Relaxed structures: PdS

One point defect at a time was put into PdS: Pd vacancy (site 1 of 3); Pd vacancy (site 2 of 3). The perfect cell has 32 atoms. Its lattice was held, and the atoms relaxed.

A neutral Pd vacancy (site 1 of 3) in PdS (P42/m), 32-atom cell, relaxed in r2SCAN (VASP):
31
Lattice="-6.4729 6.4729 0 -6.4729 -6.4729 0 6.4729 0 6.6336" pbc="T T T"
Pd -6.44 -3.225 0
Pd -9.485 -1.665 0
Pd -9.913 1.642 0
Pd -3.478 1.678 0
Pd -6.563 3.285 0
S -5.213 -4.483 1.52
S -7.695 -1.99 1.523
S -5.254 2.021 1.515
S -1.256 -1.984 1.591
Pd -6.45 0.001 1.718
Pd 0 -0.026 1.694
S -4.48 -1.254 1.778
S -8.466 1.243 1.804
S -2.013 1.236 1.776
S -4.471 5.217 1.799
Pd -1.625 -3.456 3.332
Pd -4.812 -3.008 3.313
Pd -3.246 -0.015 3.299
Pd 3.227 -0.015 3.335
Pd -1.625 3.017 3.301
Pd -4.812 3.465 3.321
S -4.471 -1.256 4.835
S -1.993 1.243 4.83
S -2.013 -5.237 4.858
S 1.993 -1.254 4.856
Pd -6.473 -0.026 4.94
Pd 0.023 0.001 4.916
S -1.256 4.489 5.043
S -1.222 -1.99 5.111
S -5.213 1.99 5.114
S 1.219 2.021 5.119

A neutral Pd vacancy (site 2 of 3) in PdS (P42/m), 32-atom cell, relaxed in r2SCAN (VASP):
{"group": "I-4", "cell": {"a": 9.154, "c": 13.267}, "sites": [["Pd", "2c", 0, 0.5, 0.25], ["Pd", "4f", 0, 0.5, 0.0004], ["Pd", "8g", 0.101, 0.8667, 0.6252], ["Pd", "8g", 0.1013, 0.8633, 0.1269], ["Pd", "8g", 0.2477, 0.2521, 0.626], ["S", "8g", 0.0561, 0.2459, 0.7406], ["S", "8g", 0.0578, 0.2502, 0.5105], ["S", "8g", 0.0591, 0.2495, 0.0091], ["S", "8g", 0.0595, 0.2497, 0.2401]]}
